Magnetic moments of Li5Co9As7 (P-6)

The starting structure is that of Li5Ni9As7 (P-6), with Ni replaced by Co.

VASP relaxed the atoms and the lattice in PBE, with PBE PAW potentials (Li_sv, Co, As), a 520 eV cutoff, Gaussian smearing of 0.1 eV and 3×3×7 k-points along the computed cell's own vectors. The spins are collinear and spin–orbit coupling is left out, so no moment has an orbital part. An atom's moment is the part within a sphere round it, so the atoms' moments needn't add up to the cell's.

Computing times, on virtual CPUs of a shared Intel Xeon server
Method | k-points | Work | Runs | Total CPU time
PBE (VASP) | 3×3×7 | 1 cell of 21 atoms, relaxed | 4 | 2 h
A total includes any relaxation, mostly from another method's geometry, and further runs for band edges, spin states, other properties or references, whose cells and meshes can differ.

The PBE formation energy is against the pure elements, each relaxed by the same method, and has no fitted corrections. In a test on known compounds, such values lay typically 0.05 eV per atom from measured enthalpies, and over 0.18 in one case of ten. It doesn't show whether the crystal is stable against other compounds.

The crystal is hexagonal, P-6 (No. 174), with a = 9.327 Å, c = 3.722 Å. These and the sites are of the conventional cell, and the computed one has 21 atoms.

Element | Site | Position | Spin moment in PBE (μB)
Li | 3j | 0.4453, 0.2149, 0 | 0.00
Li | 1d | 1/3, 2/3, 1/2 | 0.00
Li | 1a | 0, 0, 0 | 0.00
Co | 3j | 0.2802, 0.3809, 0 | 0.00
Co | 3k | 0.5497, 0.0496, 1/2 | 0.00
Co | 3k | 0.0466, 0.2837, 1/2 | 0.01
As | 3k | 0.2437, 0.2066, 1/2 | 0.00
As | 1f | 2/3, 1/3, 1/2 | 0.00
As | 3j | 0.0782, 0.4560, 0 | 0.00

Net spin moment of the 21-atom cell: PBE gives 0.05 μB
Formation energy: PBE gives −0.388 eV/atom
Volume: PBE gives 13.35 Å³ per atom

In PBE the state given has no atom with a moment of 0.1 μB or more, and no gap or one of under 0.1 eV. Its spins started with sizes of 2.5 μB on Co. The crystal was first relaxed from a start with parallel spins, and two other patterns of signs were then tried at that geometry. Both ended with much the same moments as the first. An order that wasn't tried may lie lower. The relaxation kept the symmetry of the atoms and their starting spins. Any distortions of under 0.02 Å were then averaged out.